Relaxed structures: Ge3Si5

In Ge3Si5, one Si atom in 20 (site 5 of 5) was replaced by Al or Ga. All runs used one cell of 32 atoms, in which the atoms and the lattice relaxed.

Al substituting for Si (site 5 of 5) in Ge3Si5 (Pm), 1 in 20, relaxed in PBE (GPAW):
32
Lattice="0 -7.9167 0 4.5682 -3.9583 6.4662 -9.113 0 6.4496" pbc="T T T"
Si -2.261 -7.917 1.604
Ge -2.265 -3.958 3.995
Ge 1.159 -9.891 4.062
Ge -2.287 -7.917 4.051
Ge -5.702 -5.936 4.067
Ge 1.159 -5.942 4.062
Ge -5.702 -1.981 4.067
Si 3.434 -9.894 4.904
Si -6.866 -7.917 4.868
Si 0.001 -7.917 4.883
Si -3.41 -5.914 4.876
Si 3.434 -5.939 4.904
Si -6.848 -3.958 4.898
Si 0.012 -3.958 4.877
Si -3.41 -2.003 4.876
Si -6.854 -7.917 7.217
Si 0.025 -7.917 7.249
Si -3.414 -5.896 7.233
Si 0.078 -3.958 7.248
Si -3.414 -2.021 7.233
Si 3.387 -9.897 7.267
Si 3.387 -5.936 7.267
Si -6.785 -3.958 7.251
Ge -1.125 -9.917 8.043
Al -4.551 -7.917 8.042
Si 2.278 -7.917 8.023
Ge -7.987 -5.934 8.027
Ge -1.125 -5.917 8.043
Si -4.535 -3.958 8.026
Ge -7.987 -1.983 8.027
Ge -4.55 -7.917 10.525
Ge -4.562 -3.958 10.47

Ga substituting for Si (site 5 of 5) in Ge3Si5 (Pm), 1 in 20, relaxed in PBE (GPAW):
32
Lattice="0 -7.9116 0 4.5679 -3.9558 6.4593 -9.1103 0 6.4412" pbc="T T T"
Ge -2.286 -7.912 4.046
Ge -2.267 -3.956 3.998
Ge 1.159 -9.885 4.058
Ge -5.699 -5.933 4.063
Ge 1.159 -5.938 4.058
Ge -5.699 -1.979 4.063
Si 3.434 -9.887 4.893
Si -6.861 -7.912 4.864
Si 0.001 -7.912 4.877
Si -3.411 -5.913 4.874
Si 3.434 -5.937 4.893
Si -6.847 -3.956 4.887
Si 0.011 -3.956 4.872
Si -3.411 -1.998 4.874
Si -6.837 -7.912 7.213
Si 0.026 -7.912 7.242
Si -3.419 -5.901 7.231
Si -6.783 -3.956 7.241
Si 0.074 -3.956 7.242
Si -3.419 -2.01 7.231
Si 3.391 -9.89 7.257
Si 3.391 -5.933 7.257
Ge -1.129 -9.908 8.033
Ga -4.55 -7.912 8.029
Si 2.279 -7.912 8.016
Ge -7.981 -5.932 8.015
Ge -1.129 -5.915 8.033
Si -4.533 -3.956 8.016
Ge -7.981 -1.98 8.015
Si 2.306 -3.956 8.057
Ge -4.544 -7.912 10.5
Ge -4.557 -3.956 10.459
